Cubic ZrRhAs from first principles

ZrRhAs was built from TiRhAs (F-43m) by replacing Ti by Zr.

How was it computed?
We optimised the atoms and lattice with plane-wave r2SCAN in VASP, keeping the symmetry. We then ran the hybrid HSE06 (VASP) on the result.

Computing times, on virtual CPUs of a shared Intel Xeon server
Method | k-points | One run
r2SCAN (VASP) | 8×8×8 | not given
mBEEF (VASP) | 8×8×8 | not given
MS2 (GPAW) | 8×8×8 | 69 s on 2 CPUs
HSE06 (VASP) | 5×5×5 | not given
M08-HX (VASP) | 5×5×5 | not given
RPA@r2SCAN (VASP) | n/a | not given
PBEsol+DMFT (w2dynamics) | 18×18×18 | not given
One run is the wall time to compute the 3-atom cell from scratch, at fixed geometry with those k-points, plus any analysis of its bands, orbitals and charges, which differs between methods. The RPA's time for a cell covers about twenty starts of its program, on the primitive cell and several k-meshes, which count as one run. DMFT's k-points and times are for primitive cells, which can have fewer atoms, and one run covers its bands and all the iterations of its loop.

A mobility here is the drift mobility that phonons alone allow, with no impurities, defects or alloy disorder; a Hall mobility can be 0.6 to 2 times that. It is from the Boltzmann equation at the r2SCAN geometry, with bands fitted to a separate HSE06 run and spin–orbit coupling added. The phonons and couplings are PBEsol's, as the program for them takes no meta-GGA. The phonons are adjusted to match the speeds of sound and zone-centre vibrations of r2SCAN (VASP), and PBEsol's permittivity is lowered by a rule tuned to measured ones. In tests with r2SCAN the mobility was 0.7 to 1.2 times the highest measured one for the purest crystals (Si, Ge, GaAs and InP). Across 33 crystals this ratio was typically 1.3, as it was with PBEsol, and between 0.8 and 5 in four cases out of five. A change of under about 10% can be numerical.

Where are the atoms?
The crystal is cubic (F-43m). Its primitive cell in fractional coordinates:
a, b, c = 4.296, 4.296, 4.296 Å; α, β, γ = 60°, 60°, 60°
Zr 0 0 0
As 0.5 0.5 0.5
Rh 0.75 0.75 0.75

What does the calculation predict?
Method | Band gap (eV) | Formation energy (eV/atom) | Volume per atom (Å³) | Electron mobility at 300 K (mean over directions), in cm²/(V s)
r2SCAN | 1.47 | −1.163 | 18.68 | 137
HSE06 | 1.74 | n/a | n/a | n/a

In r2SCAN the gap is indirect; the valence edge is mainly Zr d. M08-HX typically makes a semiconductor's gap 2.1 eV too wide. The hybrid M08-HX in the program VASP disagrees on the band gap, giving 3.41 eV. Dynamical mean-field theory (PBEsol+DMFT in w2dynamics; U = 4.5 eV and J = 0.67 eV on Rh d; a static U of 2 eV on As p) describes the paramagnet at 600 K. Such results depend on U and J, and a gap is typically 0.6 eV off. The paramagnet is an insulator, whose states are 29% Rh d just below the gap and 22% just above. It has a gap of about 1.2 eV and no large unscreened d moment.

What is known of its stability?
At 0 K, r2SCAN finds no imaginary vibration at the zone centre. The RPA's numerical error is about 5 meV per atom in a crystal with a clear gap and 15 in one without, or at times three times that, so it doesn't resolve smaller differences. In RPA@r2SCAN (VASP), at the r2SCAN geometry, this crystal's formation energy from the elements is −1.074 eV/atom.